Trigonal Li2CdSnPb2 from first principles

Li2CdSnPb2 was modelled from Li2CdSnGe2 (R3m; itself made from LiInGe by substitution) by replacing Ge by Pb.

We optimised the atoms and lattice with plane-wave PBEsol in GPAW, keeping the symmetry. For comparison we relaxed it with the machine-learned potential MACE-MPA-0.

Computing times, on virtual CPUs of a shared server
Method | k-points | One run
PBEsol (GPAW) | 11×11×11 | 3.8 min on 8 CPUs
r2SCAN (VASP) | 11×11×11 | not given
MACE-MPA-0 | n/a | under 1 s on 1 CPU
One run is the wall time to compute the 6-atom cell from scratch, at fixed geometry with those k-points, plus any analysis of its bands, orbitals and charges, which differs between methods.

An atom moved by 1.4 Å as the cell relaxed, so its bonds may not be those that it was built with. The density of states is a broadened average over interpolated bands, and can be 20% or more from the value at the Fermi level itself.

The crystal is trigonal (R3m). Its primitive cell in JSON:
{"lattice_angstrom": [[-2.3682, -4.1019, 0.0], [2.3682, -4.1019, 0.0], [-2.3682, 1.3673, 7.2407]], "species": ["Li", "Li", "Pb", "Pb", "Cd", "Sn"], "fractional": [[0.9422, 0.1156, 0.1734], [0.5151, 0.9699, 0.4548], [0.0825, 0.835, 0.7524], [0.6613, 0.6773, 0.016], [0.8129, 0.3743, 0.5614], [0.236, 0.5279, 0.2919]]}

At 0 K, local-orbital PBE in the program CP2K finds no imaginary vibration at the zone centre, though MACE-MPA-0 finds a vibration that is very soft or unstable.

Property | PBEsol | MACE-MPA-0
Formation energy (eV/atom) | −0.155 | −0.148
Volume per atom (Å³) | 23.45 | 25.05
Bulk modulus (GPa) | n/a | 29
Density of states at E_F (states/eV per atom) | 0.33 | n/a
Shear modulus (GPa) | n/a | 7
Debye temperature from elasticity (K) | n/a | 113
Highest phonon at Γ (cm⁻¹) | n/a | 263

It has no band gap in PBEsol.